Crystal record: WMoS2Te2 (R3m)

The starting structure is that of WS2 (R3m), with 1/2 of the W replaced by Mo and 1/2 of the S replaced by Te in one ordered arrangement.

We optimised the atoms and lattice with plane-wave r2SCAN+D3(BJ) in VASP, keeping the symmetry. We then ran the hybrid HSE06+D3(BJ) (VASP) and TASK (VASP) on the result. For comparison we relaxed it with rev-vdW-DF2 (VASP).

Computing times, on virtual CPUs of a shared Intel Xeon server
Method | k-points | One run
r2SCAN+D3(BJ) (VASP) | 13×13×13 | not given
rev-vdW-DF2 (VASP) | 13×13×13 | not given
TASK (VASP) | 13×13×13 | not given
HSE06+D3(BJ) (VASP) | 7×7×7 | not given
PBEsol+DMFT (w2dynamics) | 12×12×12 | 12 min on 8 CPUs
One run is the wall time to compute the 6-atom cell from scratch, at fixed geometry with those k-points, plus any analysis of its bands, orbitals and charges, which differs between methods. DMFT's k-points and times are for primitive cells, which can have fewer atoms, and one run covers its bands and all the iterations of its loop.

Spin-orbit coupling is left out of the properties listed below, though the crystal holds Te and W. The formation energy's elemental references include the S8 molecule. TASK is a meta-GGA for band gaps, whose exchange depends strongly on the kinetic energy density, with LDA correlation.

The crystal is trigonal (R3m). Its primitive cell in extended XYZ format, in Å:
6
Lattice="-3.3485 0 0 1.6743 -2.8999 0 1.6743 0.9666 13.3109" pbc="T T T"
S 0 0 11.441
S 0 -1.933 8.493
Mo 1.674 -0.967 7.028
Te -1.674 -0.967 1.495
Te 0 -1.933 5.138
W 0 -1.933 12.913

Band gap (eV): r2SCAN+D3(BJ) gives 0.27, HSE06+D3(BJ) gives 0.60, rev-vdW-DF2 gives 0.12, TASK gives 0.35
Formation energy (eV/atom): r2SCAN+D3(BJ) gives −0.526, rev-vdW-DF2 gives −0.503
Volume per atom (Å³): r2SCAN+D3(BJ) gives 21.54, rev-vdW-DF2 gives 21.55
Harmonic-mean electron mass (m_e): TASK gives 0.940
Harmonic-mean hole mass (m_e): TASK gives 0.66

Dynamical mean-field theory (PBEsol+DMFT in w2dynamics; U = 3.2 eV and J = 0.53 eV on Mo d; a static U of 3 eV on S p and 2 eV on Te p) describes the paramagnet at 600 K. Such results depend on U and J, and a gap is typically 0.6 eV off. The paramagnet is an insulator, whose states are 21% Mo d just below the gap and 58% just above. It has a gap of about 0.2 eV and no large unscreened d moment.